Crystal record: GeSi3C3Sn (Pm)

The starting structure is that of SiC (P6_3mc), with 1/4 of the Si replaced by Sn and 1/4 of the C replaced by Ge in one ordered arrangement.

How was it computed?
The geometry is from LDA (GPAW, 550 eV cutoff) under symmetry constraints. Values from the machine-learned potential PET-OMat-S follow a separate relaxation.

Computing times, on virtual CPUs of a shared server
Method | k-points | One run
LDA (GPAW) | 6×11×6 | 3.4 min on 2 CPUs
rSCAN (VASP) | 6×11×6 | not given
PET-OMat-S | n/a | under 1 s on 1 CPU
One run is the wall time to compute the 8-atom cell from scratch, at fixed geometry with those k-points, plus any analysis of its bands, orbitals and charges, which differs between methods.

The density of states is a broadened average over interpolated bands, and can be 20% or more from the value at the Fermi level itself. The formation energy's elemental references include diamond-cubic C.

Where are the atoms?
The crystal is monoclinic (Pm). Its primitive cell in extended XYZ format, in Å:
8
Lattice="-0.0092 5.631 0 0 0 -3.3032 -5.855 0.0008 0" pbc="T T T"
C -1.06 4.825 -1.652
C -3.822 4.841 0
C -4.877 2.357 -1.652
Si -0.781 2.964 -1.652
Si -1.978 5.293 0
Si -4.074 2.965 0
Ge -1.993 1.977 0
Sn -4.877 0.119 -1.652

What does the calculation predict?
Method | Formation energy (eV/atom) | Volume per atom (Å³) | Bulk modulus (GPa) | Density of states at E_F (states/eV per atom)
LDA | 0.274 | 13.61 | n/a | 0.11
PET-OMat-S | 0.259 | 14.19 | 132 | n/a

It has no band gap in LDA. The tight-binding model GFN1-xTB has no result, as it failed a test of convergence.

What is known of its stability?
At 0 K, PET-OMat-S finds no imaginary vibration in a supercell of 16 atoms. In LDA it is unstable against its elements.